V3Hg (Pm-3n)

V3Hg was built from Ta3Au (Pm-3n) by replacing Au by Hg, then replacing Ta by V.

We optimised the atoms and lattice with plane-wave PBEsol in our DFT code, keeping the symmetry. We then ran LDA+SOC (VASP) on the result. For comparison we relaxed it with the hybrid HSE06 (our DFT code) and the machine-learned potential SevenNet-0.

Computing times, on virtual CPUs of a shared AMD EPYC server
Method | k-points | One run
PBEsol (our DFT code) | 8×8×8 | 47 s on 1 CPU
LDA+SOC (VASP) | 8×8×8 | not given
r2SCAN (VASP) | 8×8×8 | not given
rMS-RPBEl (VASP) | 8×8×8 | not given
HSE06 (our DFT code) | 7×7×7 | 43 s on 12 CPUs
HISS (our DFT code) | 7×7×7 | 90 s on 12 CPUs
SevenNet-0 | n/a | under 1 s on 1 CPU
PBEsol+DMFT (w2dynamics) | 12×12×12 | not given
One run is the wall time to compute the 8-atom cell from scratch, at fixed geometry with those k-points, plus any analysis of its bands, orbitals and charges, which differs between methods. DMFT's k-points and times are for primitive cells, which can have fewer atoms, and one run covers its bands and all the iterations of its loop.

HSE06 tends to make a metal's bands too wide and its moments too large, so a GGA is often nearer to measurement. The density of states is a broadened average over interpolated bands, and can be 20% or more from the value at the Fermi level itself. The spins were started parallel, and another order may lie lower.

Property | Method and value
Formation energy (eV/atom) | PBEsol gives 0.167, SevenNet-0 gives 0.276
Spin moment per atom (μB) | PBEsol gives 0.31, HSE06 gives 0.76, LDA+SOC gives 0.24
Volume per atom (Å³) | PBEsol gives 14.50, SevenNet-0 gives 15.58
Bulk modulus (GPa) | PBEsol gives 181, SevenNet-0 gives 165
Density of states at E_F (states/eV per atom) | PBEsol gives 1.57, HSE06 gives 0.39, LDA+SOC gives 1.76
Shear modulus (GPa) | PBEsol gives 53, SevenNet-0 gives 26
Debye temperature from elasticity (K) | PBEsol gives 314, SevenNet-0 gives 224
Highest phonon at Γ (cm⁻¹) | PBEsol gives 250, SevenNet-0 gives 188

It has no band gap in PBEsol, and the states at the Fermi level are mainly V d. It has none in HSE06 or HISS either. The hybrid HISS in our DFT code disagrees on the spin moment per atom, giving 1.50 μB. Dynamical mean-field theory (PBEsol+DMFT in w2dynamics; U = 4.9 eV and J = 0.64 eV on V d) describes the paramagnet at 600 K. Such results depend on U and J. The paramagnet is a Fermi liquid. It has a mass enhancement of 1.7 and no large unscreened d moment.

At 0 K, PBEsol finds no imaginary vibration at the zone centre. In PBEsol it is unstable against its elements.

The crystal is cubic (Pm-3n). Its primitive cell in extended XYZ format, in Å:
8
Lattice="4.8774 0 0 0 4.8774 0 0 0 4.8774" pbc="T T T"
V 1.219 0 2.439
V 3.658 0 2.439
V 2.439 3.658 0
V 2.439 1.219 0
V 0 2.439 3.658
V 0 2.439 1.219
Hg 0 0 0
Hg 2.439 2.439 2.439